Crystal record: AlGa5N6 (P-6m2)

AlGa5N6 was modelled from AlB5N6 (P-6m2; itself made from BN by substitution) by replacing B by Ga.

Method
Structure relaxed by PBE+D3(BJ) in the program VASP. Also run on that structure: the hybrid HSE06@PBE (GPAW). Relaxed separately: the machine-learned potential PET-OMat-S+D3(BJ).

Computing times, on virtual CPUs of a shared server
Method | k-points | One run
PBE+D3(BJ) (VASP) | 9×9×1 | not given
r2SCAN+D3(BJ) (GPAW) | 9×9×1 | 5.3 min on 2 CPUs
HSE06@PBE (GPAW) | 5×5×1 | 86 s on 2 CPUs
PET-OMat-S+D3(BJ) | n/a | under 1 s on 1 CPU
One run is the wall time to compute the 12-atom cell from scratch, at fixed geometry with those k-points, plus any analysis of its bands, orbitals and charges, which differs between methods.

A machine-learned potential finds that this structure, once disturbed, distorts and gains at least 478 meV per atom. The HSE06@PBE k-mesh misses a band edge, which was reached by a step of 0.15 eV along the PBE+D3(BJ) bands.

Structure
The crystal is hexagonal (P-6m2). Its primitive cell in fractional coordinates:
a, b, c = 3.187, 3.187, 20.942 Å; α, β, γ = 90°, 90°, 120°
Ga 0 0 0.1662
Ga 0 0 0.5
Ga 0 0 0.333
Ga 0 0 0.8338
Ga 0 0 0.667
N 0.6667 0.3333 0
N 0.3333 0.6667 0.1664
N 0.6667 0.3333 0.333
N 0.3333 0.6667 0.5
N 0.6667 0.3333 0.667
N 0.3333 0.6667 0.8336
Al 0 0 0

Stability
At 0 K, PBE+D3(BJ) finds it unstable, with imaginary vibration at the zone centre (down to 31i cm⁻¹).

Properties
Method | Band gap (eV) | Formation energy (eV/atom) | Volume per atom (Å³) | Harmonic-mean electron mass (m_e)
PBE+D3(BJ) | 1.45 | −0.257 | 15.35 | 0.205
HSE06@PBE | 2.56 | n/a | n/a | n/a
PET-OMat-S+D3(BJ) | n/a | −0.292 | 15.84 | n/a

In PBE+D3(BJ) the gap is indirect; the valence edge is mainly N p; the conduction edge is mainly N s and Ga s.